Relaxed structures from a DFT study of K on Si's site in Si (Fd-3m)

They can include metastable forms and reference structures, such as a clean host or a free molecule. Learned potentials proposed many of the starting structures, and made any amorphous part.

A periodic cell (KSi127, charge +1), relaxed in r2SCAN:
128
Lattice="10.8887 -10.8887 0 10.8887 0 10.8887 0 -10.8887 10.8887" pbc="T T T"
Si 7.482 -6.125 2.062
Si 4.77 -3.401 2.063
Si 10.042 -8.665 2.296
Si 2.198 -0.845 2.28
Si 11.528 -12.959 3.442
Si 8.824 -10.246 3.44
Si 6.121 -7.495 3.41
Si 3.397 -4.764 3.408
Si 10.202 -11.578 4.804
Si 7.481 -8.846 4.779
Si 12.941 -8.838 4.806
Si 4.765 -6.122 4.771
Si 10.205 -6.112 4.787
Si 2.043 -3.414 4.786
Si 7.488 -3.403 4.771
Si 4.766 -0.681 4.776
Si 11.568 -15.643 6.133
Si 14.288 -12.927 6.135
Si 6.15 -10.22 6.123
Si 11.57 -10.208 6.143
Si 3.406 -7.494 6.129
Si 8.85 -7.49 6.136
Si 6.126 -4.763 6.132
Si 8.84 -12.943 6.155
Si 10.21 -14.296 7.502
Si 7.488 -11.572 7.503
Si 12.93 -11.568 7.497
Si 4.8 -8.841 7.462
Si 10.211 -8.846 7.498
Si 15.651 -8.842 7.503
Si 2.058 -6.12 7.485
Si 7.49 -6.123 7.494
Si 12.929 -6.117 7.502
Si 4.761 -3.404 7.494
Si 10.189 -3.401 7.493
Si 7.445 -0.686 7.46
Si 11.507 -18.332 8.799
Si 3.454 -10.232 8.794
Si 8.838 -15.651 8.862
Si 14.295 -15.656 8.867
Si 6.119 -12.93 8.863
Si 11.571 -12.93 8.858
Si 17.008 -12.933 8.864
Si 8.851 -10.208 8.859
Si 14.288 -10.206 8.86
Si 6.129 -7.485 8.864
Si 11.569 -7.484 8.859
Si 8.841 -4.761 8.869
Si 9.647 -1.281 9.597
Si 2.548 -8.313 9.679
Si 10.204 -16.999 10.227
Si 7.487 -14.283 10.22
Si 12.935 -14.287 10.214
Si 4.77 -11.559 10.224
Si 10.212 -11.568 10.217
Si 15.644 -11.572 10.214
Si 18.374 -8.858 10.223
Si 7.495 -8.843 10.215
Si 12.927 -8.847 10.217
Si 4.788 -6.104 10.232
Si 10.206 -6.127 10.213
Si 15.654 -6.133 10.219
Si 7.459 -3.425 10.235
Si 12.942 -3.416 10.229
K 11.501 -21.13 10.93
Si 8.852 -18.381 11.57
Si 14.331 -18.33 11.609
Si 6.125 -15.653 11.572
Si 17.012 -15.654 11.6
Si 11.571 -15.64 11.577
Si 19.701 -12.971 11.596
Si 3.402 -12.92 11.573
Si 8.85 -12.926 11.581
Si 14.292 -12.933 11.583
Si 6.136 -10.203 11.576
Si 11.569 -10.208 11.583
Si 17.004 -10.212 11.575
Si 8.847 -7.482 11.582
Si 14.289 -7.49 11.581
Si 11.57 -4.774 11.576
Si 12.931 -16.99 12.934
Si 10.21 -14.287 12.937
Si 15.654 -14.292 12.942
Si 7.49 -11.564 12.936
Si 12.931 -11.572 12.938
Si 18.366 -11.567 12.925
Si 15.65 -8.851 12.935
Si 4.779 -8.848 12.932
Si 10.207 -8.844 12.938
Si 7.486 -6.123 12.942
Si 12.931 -6.127 12.936
Si 10.209 -3.419 12.929
Si 14.313 -21.059 14.327
Si 17.012 -18.37 14.302
Si 11.615 -18.341 14.336
Si 8.854 -15.651 14.296
Si 19.737 -15.654 14.303
Si 14.293 -15.646 14.308
Si 6.131 -12.921 14.299
Si 11.57 -12.931 14.301
Si 17.021 -12.933 14.298
Si 8.845 -10.204 14.3
Si 14.294 -10.212 14.298
Si 11.569 -7.485 14.299
Si 10.202 -11.573 15.649
Si 12.937 -8.843 15.648
Si 15.652 -17.011 15.663
Si 12.923 -14.295 15.663
Si 18.378 -14.292 15.661
Si 15.665 -11.567 15.653
Si 7.476 -8.85 15.656
Si 10.215 -6.12 15.659
Si 16.982 -21.085 17.01
Si 14.3 -18.359 17.046
Si 19.727 -18.368 17.008
Si 11.567 -15.661 17.026
Si 17.015 -15.652 17.027
Si 8.844 -12.921 17.02
Si 14.303 -12.935 17.006
Si 11.569 -10.208 16.994
Si 12.944 -11.561 18.337
Si 10.198 -8.854 18.339
Si 18.376 -17.016 18.384
Si 15.652 -14.288 18.383
Si 19.68 -21.074 19.674
Si 11.645 -12.976 19.685
Si 17.023 -18.375 19.752
Si 14.303 -15.653 19.75

A periodic cell (KSi127, atomic moments summing to 0.4 μB), relaxed in r2SCAN:
128
Lattice="10.8887 -10.8887 0 10.8887 0 10.8887 0 -10.8887 10.8887" pbc="T T T"
Si 7.5 -6.142 2.048
Si 4.748 -3.388 2.048
Si 10.207 -8.852 2.174
Si 2.039 -0.686 2.178
Si 11.545 -12.932 3.431
Si 8.846 -10.23 3.43
Si 6.127 -7.494 3.401
Si 3.395 -4.76 3.401
Si 10.192 -11.584 4.806
Si 7.496 -8.847 4.761
Si 12.942 -8.835 4.801
Si 4.76 -6.128 4.758
Si 10.201 -6.134 4.767
Si 2.042 -3.392 4.762
Si 7.48 -3.408 4.762
Si 4.755 -0.686 4.767
Si 11.562 -15.615 6.104
Si 14.288 -12.93 6.135
Si 6.163 -10.218 6.1
Si 11.568 -10.209 6.135
Si 3.406 -7.484 6.132
Si 8.845 -7.489 6.135
Si 6.119 -4.769 6.13
Si 8.833 -12.944 6.159
Si 4.807 -8.844 7.446
Si 10.203 -3.44 7.448
Si 7.445 -0.683 7.446
Si 10.205 -14.3 7.494
Si 7.478 -11.573 7.494
Si 12.926 -11.568 7.495
Si 10.208 -8.85 7.495
Si 15.66 -8.844 7.497
Si 2.046 -6.087 7.451
Si 7.481 -6.129 7.499
Si 12.932 -6.115 7.498
Si 4.759 -3.406 7.499
Si 11.542 -18.292 8.773
Si 3.488 -10.229 8.769
Si 8.846 -15.661 8.866
Si 14.288 -15.661 8.863
Si 6.114 -12.93 8.865
Si 11.566 -12.934 8.854
Si 17.014 -12.93 8.858
Si 8.842 -10.211 8.854
Si 14.293 -10.207 8.852
Si 6.115 -7.489 8.862
Si 11.569 -7.484 8.852
Si 8.846 -4.763 8.858
Si 2.782 -8.103 9.445
Si 9.678 -1.213 9.707
Si 10.208 -17.021 10.218
Si 7.489 -14.286 10.209
Si 12.933 -14.287 10.208
Si 4.756 -11.567 10.218
Si 10.207 -11.569 10.208
Si 15.647 -11.571 10.211
Si 18.381 -8.852 10.229
Si 7.49 -8.843 10.208
Si 12.93 -8.846 10.21
Si 4.757 -6.131 10.231
Si 10.205 -6.129 10.211
Si 15.651 -6.127 10.213
Si 7.471 -3.416 10.227
Si 12.926 -3.397 10.229
K 0.816 -10.084 10.592
Si 8.905 -18.431 11.587
Si 14.302 -18.364 11.598
Si 6.126 -15.651 11.568
Si 11.574 -15.655 11.571
Si 17.007 -15.657 11.567
Si 19.687 -12.978 11.636
Si 3.348 -12.871 11.586
Si 8.848 -12.928 11.575
Si 14.293 -12.935 11.576
Si 6.122 -10.203 11.571
Si 11.569 -10.208 11.573
Si 17.009 -10.214 11.573
Si 8.842 -7.483 11.576
Si 14.29 -7.487 11.576
Si 11.563 -4.767 11.573
Si 12.928 -17.02 12.933
Si 10.212 -14.294 12.927
Si 15.658 -14.297 12.929
Si 7.483 -11.564 12.926
Si 12.934 -11.569 12.93
Si 18.36 -11.56 12.948
Si 4.757 -8.851 12.933
Si 15.651 -8.852 12.93
Si 10.208 -8.843 12.93
Si 7.479 -6.118 12.929
Si 12.925 -6.125 12.93
Si 10.216 -3.417 12.948
Si 14.292 -21.077 14.318
Si 11.589 -18.374 14.317
Si 17.006 -18.374 14.287
Si 8.852 -15.656 14.289
Si 14.291 -15.658 14.287
Si 19.728 -15.659 14.299
Si 6.122 -12.924 14.289
Si 11.57 -12.931 14.29
Si 17.007 -12.938 14.298
Si 8.846 -10.206 14.29
Si 14.293 -10.212 14.297
Si 11.565 -7.483 14.297
Si 12.934 -14.295 15.642
Si 10.206 -11.57 15.646
Si 7.481 -8.842 15.642
Si 12.941 -8.836 15.647
Si 15.652 -17.013 15.653
Si 18.374 -14.292 15.659
Si 15.661 -11.571 15.653
Si 10.207 -6.117 15.654
Si 16.986 -21.087 16.99
Si 14.303 -18.361 17.041
Si 19.728 -18.372 17.009
Si 11.576 -15.679 16.991
Si 17.011 -15.655 17.023
Si 8.844 -12.93 17.006
Si 14.294 -12.938 17.009
Si 11.572 -10.205 16.998
Si 18.378 -17.014 18.382
Si 15.651 -14.288 18.381
Si 12.942 -11.563 18.352
Si 10.212 -8.837 18.352
Si 19.668 -21.069 19.666
Si 11.601 -12.997 19.666
Si 17.025 -18.374 19.752
Si 14.293 -15.642 19.753

A periodic cell (KSi127, atomic moments summing to 0.4 μB), relaxed in r2SCAN:
128
Lattice="10.8887 -10.8887 0 10.8887 0 10.8887 0 -10.8887 10.8887" pbc="T T T"
Si 4.791 -3.418 2.05
Si 10.042 -8.745 2.139
Si 7.479 -6.119 2.052
Si 2.503 -1.204 2.574
Si 8.811 -10.224 3.417
Si 6.123 -7.485 3.412
Si 3.402 -4.757 3.412
Si 11.484 -12.991 3.472
Si 10.185 -11.552 4.791
Si 7.49 -8.842 4.767
Si 12.916 -8.842 4.769
Si 4.763 -6.12 4.769
Si 10.227 -6.106 4.777
Si 2.039 -3.416 4.793
Si 7.5 -3.399 4.768
Si 4.827 -0.677 4.824
Si 11.577 -15.654 6.149
Si 8.84 -12.938 6.143
Si 14.296 -12.924 6.136
Si 6.158 -10.213 6.113
Si 11.569 -10.208 6.141
Si 3.409 -7.487 6.134
Si 8.858 -7.48 6.121
Si 6.129 -4.757 6.127
Si 4.817 -8.844 7.449
Si 10.21 -14.292 7.494
Si 7.49 -11.567 7.495
Si 12.936 -11.566 7.496
Si 10.211 -8.837 7.491
Si 15.649 -8.839 7.489
Si 2.045 -6.129 7.502
Si 7.505 -6.11 7.481
Si 12.932 -6.117 7.49
Si 4.77 -3.394 7.491
Si 10.229 -3.378 7.499
Si 7.505 -0.671 7.507
Si 11.477 -18.334 8.818
Si 3.452 -10.206 8.778
Si 6.145 -7.474 8.841
Si 8.856 -4.741 8.849
Si 8.831 -15.635 8.853
Si 14.298 -15.642 8.855
Si 6.114 -12.92 8.856
Si 11.569 -12.926 8.853
Si 17.024 -12.926 8.855
Si 8.853 -10.204 8.853
Si 14.294 -10.202 8.857
Si 11.572 -7.477 8.856
Si 2.597 -8.216 9.6
Si 10.181 -16.986 10.229
Si 7.48 -14.274 10.215
Si 12.938 -14.278 10.208
Si 10.214 -11.56 10.213
Si 15.658 -11.566 10.21
Si 4.766 -11.54 10.218
Si 18.361 -8.852 10.191
Si 7.501 -8.83 10.206
Si 12.933 -8.839 10.213
Si 10.209 -6.112 10.208
Si 15.646 -6.113 10.216
Si 4.847 -6.047 10.199
Si 7.518 -3.368 10.219
Si 12.894 -3.388 10.196
Si 10.253 -0.571 10.305
Si 3.438 -12.977 11.541
Si 19.764 -12.881 11.537
Si 8.804 -18.361 11.555
Si 14.394 -18.252 11.57
Si 6.139 -15.658 11.573
Si 11.569 -15.634 11.569
Si 17.068 -15.601 11.581
Si 8.852 -12.922 11.574
Si 14.297 -12.924 11.576
Si 6.148 -10.198 11.573
Si 11.575 -10.201 11.579
Si 17.011 -10.201 11.576
Si 8.855 -7.474 11.578
Si 14.292 -7.48 11.579
Si 11.572 -4.762 11.58
K 12.516 -20.843 11.719
Si 12.926 -16.999 12.926
Si 10.21 -14.282 12.937
Si 15.66 -14.286 12.932
Si 7.497 -11.563 12.939
Si 12.936 -11.564 12.935
Si 18.367 -11.58 12.92
Si 4.782 -8.838 12.921
Si 10.214 -8.838 12.936
Si 15.652 -8.842 12.935
Si 7.493 -6.115 12.937
Si 12.933 -6.121 12.939
Si 10.181 -3.405 12.905
Si 11.558 -18.372 14.286
Si 17.013 -18.362 14.302
Si 8.856 -15.654 14.296
Si 14.291 -15.643 14.294
Si 19.739 -15.649 14.306
Si 6.138 -12.925 14.3
Si 11.572 -12.921 14.299
Si 17.008 -12.923 14.3
Si 8.853 -10.197 14.3
Si 14.293 -10.202 14.301
Si 11.572 -7.478 14.304
Si 14.373 -21.078 14.383
Si 15.648 -17.002 15.656
Si 12.934 -14.28 15.656
Si 18.369 -14.287 15.655
Si 10.208 -11.564 15.658
Si 15.654 -11.56 15.66
Si 7.487 -8.838 15.656
Si 12.934 -8.84 15.658
Si 10.216 -6.116 15.666
Si 14.289 -18.367 17.015
Si 19.733 -18.367 17.02
Si 11.577 -15.634 17.029
Si 17.01 -15.644 17.025
Si 8.852 -12.925 17.028
Si 14.284 -12.914 17.026
Si 11.569 -10.199 17.017
Si 17.05 -21.081 17.058
Si 18.369 -17.009 18.38
Si 15.643 -14.28 18.379
Si 12.905 -11.57 18.388
Si 10.175 -8.872 18.374
Si 17.001 -18.363 19.742
Si 14.283 -15.638 19.746
Si 19.75 -21.131 19.778
Si 11.51 -12.869 19.79

A periodic cell (KSi127, atomic moments summing to 0.4 μB), relaxed in r2SCAN:
128
Lattice="10.8887 -10.8887 0 10.8887 0 10.8887 0 -10.8887 10.8887" pbc="T T T"
Si 10.113 -8.835 2.072
Si 7.481 -6.126 2.062
Si 4.804 -3.425 2.058
Si 2.39 -1.138 2.507
Si 8.835 -10.225 3.404
Si 6.127 -7.496 3.414
Si 3.409 -4.767 3.41
Si 11.478 -13.013 3.487
Si 10.181 -11.565 4.801
Si 7.51 -8.851 4.756
Si 12.913 -8.849 4.766
Si 4.767 -6.129 4.769
Si 10.234 -6.126 4.764
Si 2.06 -3.436 4.806
Si 7.505 -3.408 4.774
Si 4.817 -0.687 4.804
Si 14.303 -12.928 6.137
Si 6.187 -10.23 6.099
Si 11.571 -10.216 6.14
Si 3.426 -7.502 6.137
Si 8.865 -7.486 6.12
Si 6.131 -4.765 6.129
Si 11.598 -15.68 6.17
Si 8.846 -12.958 6.154
Si 4.852 -8.853 7.43
Si 10.221 -14.31 7.498
Si 7.499 -11.581 7.498
Si 12.936 -11.574 7.496
Si 10.214 -8.846 7.492
Si 15.649 -8.848 7.49
Si 7.513 -6.116 7.483
Si 12.932 -6.127 7.492
Si 4.777 -3.399 7.492
Si 10.236 -3.39 7.497
Si 7.495 -0.682 7.497
Si 2.084 -6.183 7.555
Si 11.456 -18.359 8.845
Si 3.479 -10.188 8.753
Si 6.15 -7.476 8.843
Si 8.831 -15.646 8.858
Si 14.313 -15.641 8.866
Si 6.111 -12.924 8.86
Si 11.572 -12.935 8.855
Si 17.026 -12.929 8.862
Si 8.858 -10.214 8.855
Si 14.295 -10.212 8.857
Si 11.575 -7.489 8.857
Si 8.865 -4.749 8.852
Si 2.697 -8.093 9.461
Si 10.167 -16.999 10.239
Si 7.484 -14.277 10.213
Si 12.94 -14.285 10.212
Si 10.218 -11.569 10.216
Si 15.656 -11.572 10.215
Si 4.757 -11.542 10.216
Si 18.363 -8.854 10.204
Si 7.505 -8.838 10.204
Si 12.937 -8.849 10.216
Si 10.213 -6.125 10.21
Si 15.647 -6.124 10.216
Si 4.86 -6.046 10.207
Si 7.521 -3.381 10.22
Si 12.899 -3.399 10.204
Si 10.196 -0.627 10.275
Si 14.39 -18.255 11.547
K 1.672 -9.958 11.472
Si 8.814 -18.382 11.582
Si 6.143 -15.665 11.567
Si 11.571 -15.649 11.57
Si 17.08 -15.608 11.591
Si 3.434 -12.98 11.558
Si 8.857 -12.931 11.576
Si 14.299 -12.933 11.581
Si 19.749 -12.906 11.566
Si 6.147 -10.205 11.569
Si 11.581 -10.212 11.581
Si 17.013 -10.212 11.58
Si 8.86 -7.487 11.581
Si 14.295 -7.489 11.583
Si 11.573 -4.774 11.583
Si 12.93 -17.018 12.922
Si 10.216 -14.292 12.937
Si 15.662 -14.297 12.936
Si 7.502 -11.567 12.934
Si 12.94 -11.573 12.941
Si 18.364 -11.585 12.936
Si 15.653 -8.853 12.939
Si 4.771 -8.845 12.906
Si 10.221 -8.849 12.937
Si 7.5 -6.129 12.941
Si 12.935 -6.131 12.943
Si 10.179 -3.431 12.919
Si 11.553 -18.403 14.262
Si 17.006 -18.376 14.294
Si 8.861 -15.659 14.299
Si 14.29 -15.658 14.292
Si 19.74 -15.67 14.322
Si 6.149 -12.93 14.301
Si 11.575 -12.93 14.302
Si 17.007 -12.938 14.305
Si 8.857 -10.205 14.301
Si 14.298 -10.213 14.307
Si 11.575 -7.488 14.309
Si 14.346 -21.085 14.353
Si 7.487 -8.845 15.65
Si 15.647 -17.016 15.654
Si 12.94 -14.289 15.656
Si 18.371 -14.299 15.663
Si 10.214 -11.569 15.661
Si 15.661 -11.573 15.665
Si 12.942 -8.846 15.66
Si 10.227 -6.126 15.679
Si 17.04 -21.086 17.043
Si 14.287 -18.379 17.016
Si 19.73 -18.376 17.02
Si 17.008 -15.658 17.027
Si 11.581 -15.65 17.021
Si 8.859 -12.93 17.029
Si 14.288 -12.925 17.03
Si 11.576 -10.205 17.022
Si 18.369 -17.018 18.384
Si 15.646 -14.29 18.384
Si 12.921 -11.568 18.392
Si 10.175 -8.877 18.371
Si 17.004 -18.375 19.745
Si 14.284 -15.649 19.748
Si 19.734 -21.125 19.768
Si 11.527 -12.88 19.787

A periodic cell (KSi127, charge +2, atomic moments summing to 0.4 μB), relaxed in r2SCAN:
128
Lattice="10.8887 -10.8887 0 10.8887 0 10.8887 0 -10.8887 10.8887" pbc="T T T"
Si 7.471 -6.107 2.057
Si 4.783 -3.417 2.057
Si 9.897 -8.576 2.349
Si 2.327 -1.008 2.369
Si 11.51 -12.979 3.448
Si 8.801 -10.264 3.444
Si 6.12 -7.492 3.398
Si 3.397 -4.768 3.398
Si 10.201 -11.575 4.802
Si 7.474 -8.836 4.777
Si 12.927 -8.849 4.783
Si 4.767 -6.121 4.759
Si 10.199 -6.105 4.775
Si 2.053 -3.416 4.78
Si 7.489 -3.4 4.761
Si 4.786 -0.689 4.777
Si 11.558 -15.638 6.118
Si 8.834 -12.943 6.144
Si 14.289 -12.922 6.128
Si 6.143 -10.221 6.114
Si 11.568 -10.209 6.136
Si 3.405 -7.486 6.116
Si 8.855 -7.488 6.127
Si 6.128 -4.76 6.12
Si 10.208 -14.291 7.493
Si 7.487 -11.569 7.493
Si 12.93 -11.567 7.49
Si 4.801 -8.836 7.451
Si 10.211 -8.846 7.49
Si 15.646 -8.846 7.489
Si 2.054 -6.093 7.456
Si 7.494 -6.117 7.479
Si 12.93 -6.129 7.489
Si 4.77 -3.396 7.479
Si 10.2 -3.417 7.463
Si 7.468 -0.687 7.463
Si 11.523 -18.316 8.782
Si 8.839 -15.651 8.848
Si 14.296 -15.638 8.847
Si 6.123 -12.935 8.848
Si 11.569 -12.927 8.849
Si 3.463 -10.245 8.78
Si 8.851 -10.208 8.848
Si 6.139 -7.481 8.845
Si 17.013 -12.923 8.851
Si 14.289 -10.207 8.851
Si 11.57 -7.488 8.851
Si 8.854 -4.763 8.851
Si 2.626 -8.256 9.601
Si 9.923 -0.961 9.953
Si 10.213 -16.992 10.213
Si 7.491 -14.284 10.208
Si 12.936 -14.279 10.202
Si 4.783 -11.56 10.214
Si 10.212 -11.565 10.206
Si 15.646 -11.57 10.205
Si 18.351 -8.855 10.206
Si 7.498 -8.84 10.201
Si 12.929 -8.848 10.209
Si 4.81 -6.079 10.198
Si 10.207 -6.13 10.205
Si 15.645 -6.13 10.208
Si 7.476 -3.412 10.202
Si 12.92 -3.423 10.207
K 11.887 -20.822 11.345
Si 8.816 -18.352 11.533
Si 3.426 -12.961 11.533
Si 14.36 -18.305 11.588
Si 6.125 -15.653 11.554
Si 11.572 -15.632 11.563
Si 17.031 -15.635 11.581
Si 19.693 -12.971 11.615
Si 8.852 -12.925 11.568
Si 14.291 -12.927 11.572
Si 6.146 -10.203 11.564
Si 11.57 -10.207 11.571
Si 16.999 -10.211 11.57
Si 8.85 -7.485 11.572
Si 14.287 -7.489 11.572
Si 11.565 -4.777 11.57
Si 12.928 -16.991 12.913
Si 10.212 -14.282 12.925
Si 15.649 -14.291 12.927
Si 7.496 -11.564 12.925
Si 12.932 -11.566 12.927
Si 18.338 -11.577 12.931
Si 4.786 -8.849 12.913
Si 10.211 -8.845 12.927
Si 15.647 -8.849 12.928
Si 7.486 -6.128 12.927
Si 12.928 -6.129 12.928
Si 10.198 -3.439 12.93
Si 14.323 -21.063 14.318
Si 17.012 -18.371 14.294
Si 11.603 -18.345 14.314
Si 14.293 -15.653 14.294
Si 19.725 -15.667 14.306
Si 8.855 -15.641 14.285
Si 6.136 -12.921 14.285
Si 11.572 -12.925 14.287
Si 16.998 -12.94 14.306
Si 8.851 -10.204 14.287
Si 14.291 -10.208 14.291
Si 11.569 -7.486 14.291
Si 12.928 -14.288 15.644
Si 10.207 -11.569 15.641
Si 7.487 -8.848 15.643
Si 12.935 -8.841 15.642
Si 15.65 -17.014 15.651
Si 18.37 -14.295 15.656
Si 15.648 -11.566 15.653
Si 10.212 -6.129 15.654
Si 17.01 -21.08 17.013
Si 14.294 -18.37 17.019
Si 19.728 -18.372 17.011
Si 11.584 -15.655 17.012
Si 17.009 -15.655 17.019
Si 8.852 -12.923 17.006
Si 14.292 -12.935 17.012
Si 11.571 -10.206 16.99
Si 12.922 -11.562 18.347
Si 10.211 -8.856 18.345
Si 18.373 -17.016 18.376
Si 15.649 -14.291 18.375
Si 19.704 -21.069 19.702
Si 17.007 -18.371 19.735
Si 14.293 -15.656 19.735
Si 11.595 -12.957 19.703

A periodic cell (KSi53, charge +2, atomic moments summing to 0.4 μB), relaxed in r2SCAN:
54
Lattice="8.1665 -8.1665 0 8.1665 0 8.1665 0 -8.1665 8.1665" pbc="T T T"
Si 4.743 -3.402 2.062
Si 7.235 -5.886 2.333
Si 2.247 -0.91 2.334
Si 8.77 -10.225 3.433
Si 6.086 -7.534 3.432
Si 3.368 -4.774 3.397
Si 7.459 -8.848 4.796
Si 4.743 -6.108 4.758
Si 10.182 -6.113 4.798
Si 2.034 -3.404 4.762
Si 7.441 -3.382 4.774
Si 4.731 -0.69 4.753
Si 8.766 -12.896 6.087
Si 6.09 -10.21 6.148
Si 11.544 -10.205 6.141
Si 3.412 -7.528 6.088
Si 8.82 -7.481 6.136
Si 6.097 -4.759 6.143
Si 2.525 -5.605 6.972
Si 6.979 -1.178 6.994
Si 7.467 -11.552 7.503
Si 4.75 -8.835 7.506
Si 10.183 -8.84 7.479
Si 7.464 -6.119 7.482
Si 12.902 -6.133 7.504
Si 4.739 -3.398 7.505
Si 10.187 -3.413 7.508
K 8.832 -15.638 8.406
Si 6.1 -12.924 8.834
Si 3.385 -10.207 8.838
Si 8.828 -10.191 8.847
Si 6.111 -7.474 8.848
Si 11.538 -7.491 8.848
Si 8.82 -4.769 8.849
Si 11.565 -12.899 8.907
Si 14.246 -10.229 8.911
Si 10.174 -11.541 10.206
Si 7.462 -8.84 10.192
Si 12.89 -8.835 10.207
Si 4.757 -6.126 10.203
Si 10.187 -6.122 10.19
Si 7.47 -3.421 10.207
Si 8.825 -7.481 11.54
Si 11.555 -15.592 11.594
Si 8.869 -12.899 11.602
Si 14.257 -12.92 11.578
Si 6.111 -10.188 11.561
Si 11.556 -10.214 11.577
Si 12.908 -11.566 12.944
Si 10.183 -8.83 12.888
Si 7.469 -6.132 12.89
Si 14.24 -15.609 14.253
Si 11.558 -12.923 14.314
Si 8.892 -10.228 14.263

A periodic cell (KSi127, charge +2, atomic moments summing to 0.4 μB), relaxed in r2SCAN:
128
Lattice="10.8887 -10.8887 0 10.8887 0 10.8887 0 -10.8887 10.8887" pbc="T T T"
Si 7.472 -6.114 2.059
Si 4.775 -3.416 2.059
Si 9.945 -8.586 2.344
Si 2.303 -0.946 2.346
Si 11.521 -12.967 3.444
Si 8.811 -10.254 3.443
Si 6.118 -7.495 3.402
Si 3.394 -4.77 3.401
Si 10.202 -11.575 4.801
Si 7.472 -8.84 4.78
Si 12.932 -8.843 4.801
Si 4.764 -6.124 4.763
Si 10.195 -6.111 4.782
Si 2.049 -3.416 4.78
Si 7.482 -3.405 4.762
Si 4.775 -0.691 4.781
Si 11.555 -15.639 6.12
Si 8.836 -12.941 6.146
Si 14.284 -12.926 6.133
Si 6.139 -10.223 6.119
Si 11.567 -10.209 6.141
Si 3.401 -7.489 6.119
Si 8.85 -7.493 6.134
Si 6.123 -4.765 6.125
Si 10.207 -14.291 7.497
Si 7.486 -11.57 7.497
Si 12.927 -11.568 7.496
Si 4.795 -8.839 7.455
Si 10.208 -8.849 7.496
Si 15.648 -8.847 7.499
Si 2.05 -6.096 7.456
Si 7.484 -6.126 7.486
Si 12.929 -6.126 7.498
Si 4.761 -3.404 7.485
Si 10.192 -3.429 7.461
Si 7.453 -0.694 7.456
Si 11.53 -18.321 8.792
Si 3.457 -10.243 8.791
Si 8.84 -15.651 8.854
Si 14.289 -15.649 8.855
Si 6.124 -12.935 8.855
Si 11.567 -12.929 8.855
Si 17.005 -12.931 8.854
Si 8.848 -10.209 8.855
Si 14.287 -10.209 8.856
Si 6.128 -7.488 8.855
Si 11.568 -7.489 8.855
Si 8.845 -4.77 8.855
Si 2.541 -8.345 9.721
Si 9.746 -1.144 9.764
Si 10.213 -16.995 10.217
Si 7.491 -14.285 10.215
Si 12.932 -14.284 10.208
Si 4.781 -11.561 10.217
Si 10.209 -11.567 10.212
Si 15.643 -11.574 10.209
Si 18.355 -8.856 10.218
Si 7.494 -8.843 10.209
Si 12.926 -8.849 10.212
Si 4.788 -6.1 10.211
Si 10.203 -6.133 10.209
Si 15.645 -6.133 10.215
Si 7.459 -3.428 10.209
Si 12.924 -3.423 10.219
K 11.605 -21.067 11.178
Si 8.829 -18.359 11.545
Si 3.419 -12.947 11.546
Si 14.344 -18.32 11.622
Si 6.123 -15.654 11.559
Si 17.012 -15.652 11.589
Si 11.571 -15.637 11.572
Si 19.68 -12.986 11.623
Si 8.85 -12.926 11.575
Si 14.289 -12.931 11.577
Si 6.14 -10.205 11.572
Si 11.568 -10.209 11.575
Si 16.996 -10.213 11.572
Si 8.846 -7.486 11.577
Si 14.285 -7.491 11.576
Si 11.564 -4.78 11.572
Si 12.928 -16.984 12.932
Si 10.209 -14.286 12.931
Si 15.649 -14.29 12.933
Si 7.491 -11.567 12.931
Si 12.928 -11.569 12.931
Si 18.343 -11.569 12.933
Si 15.645 -8.851 12.931
Si 4.792 -8.849 12.932
Si 10.207 -8.848 12.931
Si 7.486 -6.127 12.933
Si 12.926 -6.132 12.931
Si 10.206 -3.435 12.933
Si 14.323 -21.052 14.331
Si 17.018 -18.369 14.305
Si 11.613 -18.34 14.331
Si 19.727 -15.662 14.307
Si 8.852 -15.648 14.289
Si 14.295 -15.646 14.306
Si 6.128 -12.923 14.289
Si 11.57 -12.929 14.292
Si 17.005 -12.939 14.306
Si 8.848 -10.207 14.292
Si 14.289 -10.211 14.292
Si 11.566 -7.488 14.292
Si 10.204 -11.573 15.643
Si 12.934 -8.844 15.643
Si 15.652 -17.013 15.659
Si 12.925 -14.288 15.654
Si 18.372 -14.293 15.66
Si 15.649 -11.567 15.653
Si 7.488 -8.851 15.653
Si 10.21 -6.129 15.654
Si 16.997 -21.083 17.01
Si 14.299 -18.365 17.034
Si 19.729 -18.372 17.015
Si 11.58 -15.665 17.012
Si 17.012 -15.654 17.025
Si 8.846 -12.929 17.006
Si 14.295 -12.936 17.015
Si 11.568 -10.209 16.989
Si 12.923 -11.56 18.346
Si 10.215 -8.856 18.346
Si 18.375 -17.016 18.382
Si 15.65 -14.29 18.382
Si 19.683 -21.063 19.682
Si 17.011 -18.372 19.743
Si 14.296 -15.655 19.743
Si 11.607 -12.979 19.686

A periodic cell (KSi53, atomic moments summing to 0.4 μB), relaxed in r2SCAN:
54
Lattice="8.1665 -8.1665 0 8.1665 0 8.1665 0 -8.1665 8.1665" pbc="T T T"
Si 7.405 -6.142 2.016
Si 4.724 -3.419 2.063
Si 2.199 -1.099 2.489
Si 6.177 -7.557 3.37
Si 3.407 -4.833 3.408
Si 8.762 -10.374 3.577
Si 4.856 -6.163 4.694
Si 7.448 -8.894 4.814
Si 10.133 -6.131 4.756
Si 7.497 -3.389 4.759
Si 4.746 -0.683 4.771
Si 2.15 -3.626 4.98
Si 3.446 -7.454 6.002
Si 8.805 -7.5 6.141
Si 6.114 -4.743 6.114
Si 8.628 -12.97 6.169
Si 6.013 -10.213 6.153
Si 11.573 -10.196 6.17
Si 2.654 -5.354 6.704
Si 7.366 -11.557 7.524
Si 10.172 -8.851 7.491
Si 4.669 -8.817 7.504
Si 7.446 -6.117 7.478
Si 12.859 -6.132 7.479
Si 10.129 -3.399 7.49
Si 4.859 -3.304 7.51
Si 7.456 -0.615 7.524
K 1.684 -7.248 8.681
Si 11.628 -12.796 8.8
Si 8.794 -10.213 8.841
Si 6.083 -7.485 8.839
Si 6.047 -12.966 8.869
Si 3.347 -10.242 8.871
Si 14.354 -10.152 8.892
Si 11.536 -7.507 8.861
Si 8.808 -4.78 8.868
Si 10.167 -11.575 10.184
Si 12.906 -8.865 10.216
Si 7.439 -8.848 10.203
Si 4.689 -6.133 10.166
Si 10.176 -6.144 10.208
Si 7.451 -3.441 10.241
Si 8.79 -12.962 11.521
Si 11.541 -15.651 11.613
Si 14.196 -12.952 11.57
Si 6.099 -10.215 11.578
Si 11.513 -10.213 11.565
Si 8.8 -7.489 11.571
Si 12.849 -11.58 12.932
Si 10.165 -8.842 12.928
Si 7.384 -6.161 12.907
Si 14.246 -15.676 14.332
Si 11.487 -12.935 14.298
Si 8.781 -10.154 14.331
